Relaxed structures: TaMo

The outermost plane of Ta on both faces of a (100) film of TaMo was replaced by Ti, Nb or W. The film has 12 atoms in its cell. They relaxed, at the in-plane lattice that an earlier step gave it.

A (100) film of TaMo, about 10 Å thick, relaxed in PBE (Quantum ESPRESSO):
12
Lattice="4.4818 0 0 0 4.6611 0 0 0 21.0964" pbc="T T F"
Ta 0 2.331 6.584
Mo 2.241 0 6.735
Ta 0 0 8.128
Mo 2.241 2.331 8.063
Mo 2.241 0 9.748
Ta 0 2.331 9.688
Mo 2.241 2.331 11.348
Ta 0 0 11.408
Mo 2.241 0 13.033
Ta 0 2.331 12.968
Mo 2.241 2.331 14.361
Ta 0 0 14.513

A (100) film of TaMo, about 10 Å thick, with Ti for the outermost Ta, relaxed in PBE (Quantum ESPRESSO):
12
Lattice="4.4818 0 0 0 4.6611 0 0 0 20.9414" pbc="T T F"
Ti 0 2.331 6.527
Mo 2.241 0 6.672
Mo 2.241 2.331 7.997
Ta 0 0 8.051
Ta 0 2.331 9.622
Mo 2.241 0 9.682
Ta 0 0 11.319
Mo 2.241 2.331 11.259
Mo 2.241 0 12.945
Ta 0 2.331 12.891
Mo 2.241 2.331 14.27
Ti 0 0 14.415

A (100) film of TaMo, about 10 Å thick, with Nb for the outermost Ta, relaxed in PBE (Quantum ESPRESSO):
12
Lattice="4.4818 0 0 0 4.6611 0 0 0 20.9414" pbc="T T F"
Nb 0 2.331 6.49
Mo 2.241 0 6.662
Mo 2.241 2.331 7.988
Ta 0 0 8.051
Ta 0 2.331 9.616
Mo 2.241 0 9.671
Ta 0 0 11.325
Mo 2.241 2.331 11.271
Ta 0 2.331 12.891
Mo 2.241 0 12.953
Mo 2.241 2.331 14.279
Nb 0 0 14.452

A (100) film of TaMo, about 10 Å thick, with W for the outermost Ta, spin-polarized, relaxed in PBE (Quantum ESPRESSO):
12
Lattice="4.4818 0 0 0 4.6611 0 0 0 20.9414" pbc="T T F"
Mo 2.241 0 6.616
W 0 2.331 6.662
Ta 0 0 8.032
Mo 2.241 2.331 7.995
Ta 0 2.331 9.645
Mo 2.241 0 9.694
Mo 2.241 2.331 11.247
Ta 0 0 11.297
Mo 2.241 0 12.947
Ta 0 2.331 12.909
W 0 0 14.279
Mo 2.241 2.331 14.325
